Monoclinic SnGe3S2Se6 from first principles

SnGe3S2Se6 was derived from Sn2SSe3 (Pmn21) by replacing 75% of the Sn by Ge in an ordered pattern.

How was it computed?
Our DFT code relaxed the cell in r2SCAN+D3(BJ), with our DFT code's soft PAW datasets, plane waves to 500 eV, Gaussian smearing of 0.1 eV. That geometry also served for the hybrid HSE06+D3(BJ) (our DFT code). A copy was also relaxed with rVV10 (our DFT code).

Computing times, on virtual CPUs of a shared AMD EPYC server
Method | k-points | One run
r2SCAN+D3(BJ) (our DFT code) | 8×5×3 | 2.9 min on 1 CPU
r2SCAN+D3(BJ) (GPAW) | 8×5×3 | not given
rVV10 (our DFT code) | 8×5×3 | 2.4 min on 1 CPU
HSE06+D3(BJ) (our DFT code) | 4×3×2 | 91 s on 2 CPUs
One run is the wall time to compute the 12-atom cell from scratch, at fixed geometry with those k-points, plus any analysis of its bands, orbitals and charges, which differs between methods.

The formation energy's elemental references include the S8 molecule. The density of states is a broadened average over interpolated bands, and can be 20% or more from the value at the Fermi level itself.

Where are the atoms?
Monoclinic, Pm (No. 6), with a = 6.251 Å, b = 3.611 Å, c = 12.255 Å, β = 90.3°
S 1a (0.735, 0, 0.8866), 1b (0.249, 1/2, 0.3913)
Se 1a (0.085, 0, 0.6216), 1b (0.904, 1/2, 0.1281), 1a (0.426, 0, 0.1250), 1b (0.587, 1/2, 0.6209), 1a (0.751, 0, 0.3791), 1b (0.264, 1/2, 0.8697)
Sn 1a (0.080, 0, 0.9980)
Ge 1b (0.921, 1/2, 0.4999), 1a (0.416, 0, 0.5014), 1b (0.584, 1/2, 0.0011)

What is known of its stability?
Its r2SCAN+D3(BJ) energy of mixing from Sn2SSe3 and Ge2SSe3 in the Pmn21 structure is +21 meV/atom.

What does the calculation predict?
Method | Band gap (eV) | Formation energy (eV/atom) | Volume per atom (Å³) | Density of states within 0.4 eV of E_F (states/eV per atom)
r2SCAN+D3(BJ) | 0.03 | −0.253 | 23.05 | n/a
HSE06+D3(BJ) | 0.38 | n/a | n/a | n/a
rVV10 | 0.00 | −0.160 | 23.63 | 0.41